Computed properties of WNi6Cu5 (Cmmm)

This crystal was modelled from WPt6Cu5 (Cmmm) by replacing Pt by Ni.

Structure relaxed by r2SCAN in the program VASP. Relaxed separately: PBEsol (VASP) and the machine-learned potential SevenNet-l3i5.

Computing times, on virtual CPUs of a shared Intel Xeon server
Method | k-points | One run
r2SCAN (VASP) | 9×9×4 | not given
r2SCAN (GPAW) | 9×9×4 | 15 min on 8 CPUs
PBEsol (VASP) | 9×9×4 | not given
SevenNet-l3i5 | n/a | under 1 s on 1 CPU
One run is the wall time to compute the 12-atom cell from scratch, at fixed geometry with those k-points, plus any analysis of its bands, orbitals and charges, which differs between methods.

The properties listed below are for a state with no moment on Ni. The density of states is a broadened average over interpolated bands, and can be 20% or more from the value at the Fermi level itself. A review of the runs doubts the density of states, as the average over energy may be far from the value at the Fermi level itself, and can even change the other way.

{"space_group": "Cmmm (No. 65)", "abc_angstrom": [3.643, 10.893, 6.818], "angles": [90, 90, 90], "sites": [["Cu", "2d", 0, 0, 0.5], ["Cu", "4i", 0, 0.3286, 0], ["Cu", "4j", 0, 0.3348, 0.5], ["W", "2a", 0, 0, 0], ["Ni", "4l", 0, 0.5, 0.2461], ["Ni", "8n", 0, 0.1658, 0.2512]]}

Property | Method and value
Formation energy (eV/atom) | r2SCAN gives 0.039, PBEsol gives −0.002, SevenNet-l3i5 gives −0.020
Volume per atom (Å³) | r2SCAN gives 11.28, PBEsol gives 11.16, SevenNet-l3i5 gives 11.66
Bulk modulus (GPa) | SevenNet-l3i5 gives 171
Density of states within 0.4 eV of E_F (states/eV per atom) | r2SCAN gives 0.61, PBEsol gives 0.65

It has no band gap in r2SCAN, and the states at the Fermi level are mainly Ni d.

At 0 K, SevenNet-l3i5 finds no imaginary vibration in a supercell of 48 atoms. In r2SCAN it is unstable against its elements.